Relaxed structures: MgScInS4

In MgScInS4, one S atom in 16 (next to 1 In, 1 Mg and 2 Sc) was replaced by O, Cl or Te. All runs used one cell of 28 atoms, in which the atoms and the lattice relaxed.

O substituting for S (next to 1 In, 1 Mg and 2 Sc) in MgScInS4 (Imma), 1 in 16, relaxed in r2SCAN:
28
Lattice="-7.414 0 -0.0436 0 -7.4959 0 0.0622 0 10.6526" pbc="T T T"
O -5.917 -1.874 -0.032
S -1.818 -1.874 0.04
In -3.562 -5.622 1.337
S -7.375 -3.588 2.475
Mg -5.537 -1.874 2.518
S -7.375 -0.16 2.475
Mg -1.844 -1.874 2.614
S -3.702 -3.602 2.727
S -3.702 -0.146 2.727
In -7.373 -5.622 3.841
S -5.434 -1.874 5.166
S -1.926 -1.874 5.213
Sc -3.687 -3.735 5.322
Sc -3.687 -0.013 5.322
S -5.427 -5.622 5.375
S -1.928 -5.622 5.428
In 0.027 -1.874 6.727
S -3.708 -7.41 7.921
S -3.708 -3.834 7.921
Mg -5.51 -5.622 7.966
S -7.362 -7.363 8.065
Mg -1.843 -5.622 8.096
S -7.362 -3.881 8.065
In -3.968 -1.874 9.424
S -5.54 -5.622 10.557
S -1.495 -5.622 10.594
Sc -7.17 -3.573 10.583
Sc -7.17 -0.175 10.583

O substituting for S (next to 1 In, 1 Mg and 2 Sc) in MgScInS4 (Imma), 1 in 16, relaxed in PBEsol:
28
Lattice="-7.3738 0 -0.0475 0 -7.4523 0 0.0679 0 10.5771" pbc="T T T"
O -5.879 -1.863 -0.007
S -1.793 -1.863 0.042
In -3.527 -5.589 1.319
S -7.343 -3.567 2.45
Mg -5.502 -1.863 2.444
S -7.343 -0.159 2.45
Mg -1.836 -1.863 2.603
S -3.684 -3.583 2.712
S -3.684 -0.143 2.712
In -7.333 -5.589 3.818
S -5.398 -1.863 5.099
S -1.92 -1.863 5.184
S -5.389 -5.589 5.336
Sc -3.667 -3.711 5.281
Sc -3.667 -0.015 5.281
S -1.928 -5.589 5.392
In -7.329 -1.863 6.626
S -3.693 -7.367 7.857
Mg -5.488 -5.589 7.909
S -3.693 -3.812 7.857
Mg -1.843 -5.589 8.038
S 0.042 -7.316 8.056
S 0.042 -3.862 8.056
In -3.923 -1.863 9.358
S -5.512 -5.589 10.489
S -1.45 -5.589 10.521
Sc -7.112 -3.548 10.506
Sc -7.112 -0.178 10.506

Cl substituting for S (next to 1 In, 1 Mg and 2 Sc) in MgScInS4 (Imma), 1 in 16, relaxed in r2SCAN:
28
Lattice="-7.5838 0 -0.008 0 -7.5653 0 0.0114 0 10.7712" pbc="T T T"
Sc -0.064 -7.494 0.015
Sc -0.064 -3.854 0.015
S -1.742 -1.891 0.092
In -3.844 -5.674 1.46
S -7.573 -3.612 2.548
S -7.573 -0.171 2.548
Mg -1.898 -1.891 2.725
S -3.816 -3.601 2.803
Mg -5.724 -1.891 2.846
S -3.816 -0.182 2.803
In -7.551 -5.674 3.939
S -2.016 -1.891 5.332
Sc -3.776 -7.545 5.367
S -1.992 -5.674 5.425
Sc -3.776 -3.803 5.367
S -5.545 -1.891 5.373
S -5.56 -5.674 5.456
In 0 -1.891 6.806
S -3.794 -7.36 7.947
S -3.794 -3.987 7.947
Mg -1.866 -5.674 8.039
Mg -5.734 -5.674 8.067
S -0.006 -7.429 8.222
S -0.006 -3.919 8.222
In -3.51 -1.891 9.148
S -5.826 -5.674 10.701
S -1.81 -5.674 10.717
Cl -5.753 -1.891 10.763

Cl substituting for S (next to 1 In, 1 Mg and 2 Sc) in MgScInS4 (Imma), 1 in 16, relaxed in PBEsol:
28
Lattice="-7.5438 0 -0.0085 0 -7.512 0 0.0121 0 10.7096" pbc="T T T"
Sc -0.06 -7.446 0.016
Sc -0.06 -3.822 0.016
Cl -5.744 -1.878 -0.005
S -1.727 -1.878 0.1
In -3.82 -5.634 1.452
S -7.536 -3.582 2.526
S -7.536 -0.174 2.526
Mg -1.889 -1.878 2.715
S -3.796 -3.571 2.792
Mg -5.694 -1.878 2.817
S -3.796 -0.185 2.792
In -7.508 -5.634 3.916
Sc -3.754 -7.492 5.335
Sc -3.754 -3.776 5.335
S -5.502 -1.878 5.341
S -2.016 -1.878 5.306
S -5.524 -5.634 5.427
S -1.986 -5.634 5.392
In 0.004 -1.878 6.763
S -3.777 -7.295 7.892
S -3.777 -3.973 7.892
Mg -5.712 -5.634 8.021
Mg -1.854 -5.634 7.992
S -0.009 -7.376 8.187
S -0.009 -3.892 8.187
In -3.486 -1.878 9.087
S -5.8 -5.634 10.642
S -1.791 -5.634 10.653

Te substituting for S (next to 1 In, 1 Mg and 2 Sc) in MgScInS4 (Imma), 1 in 16, relaxed in r2SCAN:
28
Lattice="-7.6081 0 0.034 0 -7.6114 0 -0.0485 0 10.835" pbc="T T T"
Sc -0.109 -7.536 0.013
Sc -0.109 -3.881 0.013
Te -5.675 -1.903 0.081
S -1.743 -1.903 0.08
In -3.895 -5.709 1.488
S -0.032 -3.657 2.606
S -0.032 -0.149 2.606
Mg -1.928 -1.903 2.736
S -3.82 -3.662 2.878
Mg -5.759 -1.903 2.923
S -3.82 -0.144 2.878
In -0.025 -5.709 3.97
Sc -3.809 -7.591 5.421
Sc -3.809 -3.826 5.421
S -2.038 -1.903 5.371
S -5.618 -5.709 5.508
S -2.025 -5.709 5.465
S -5.595 -1.903 5.453
In -7.638 -1.903 6.92
S -3.796 -7.413 7.967
S -3.796 -4.004 7.967
Mg -1.908 -5.709 8.056
S -0.049 -7.448 8.245
Mg -5.748 -5.709 8.153
S -0.049 -3.969 8.245
In -3.61 -1.903 9.206
S -5.928 -5.709 10.794
S -1.954 -5.709 10.766

Te substituting for S (next to 1 In, 1 Mg and 2 Sc) in MgScInS4 (Imma), 1 in 16, relaxed in PBEsol:
28
Lattice="-7.564 0 0.0361 0 -7.5525 0 -0.0515 0 10.7769" pbc="T T T"
Sc -0.118 -7.475 0.013
Sc -0.118 -3.854 0.013
Te -5.645 -1.888 0.089
S -1.732 -1.888 0.081
In -3.882 -5.664 1.476
S -0.026 -3.622 2.578
S -0.026 -0.154 2.578
Mg -1.916 -1.888 2.717
S -3.797 -3.631 2.866
Mg -5.722 -1.888 2.923
S -3.797 -0.145 2.866
In -0.026 -5.664 3.946
S -2.038 -1.888 5.34
Sc -3.79 -7.532 5.39
S -2.021 -5.664 5.434
Sc -3.79 -3.797 5.39
S -5.552 -1.888 5.444
S -5.578 -5.664 5.48
In -0.037 -1.888 6.848
S -3.776 -7.346 7.918
S -3.776 -3.983 7.918
Mg -1.889 -5.664 8.013
Mg -5.717 -5.664 8.111
S -0.043 -7.394 8.217
S -0.043 -3.934 8.217
In -3.597 -1.888 9.156
S -5.909 -5.664 10.734
S -1.95 -5.664 10.703
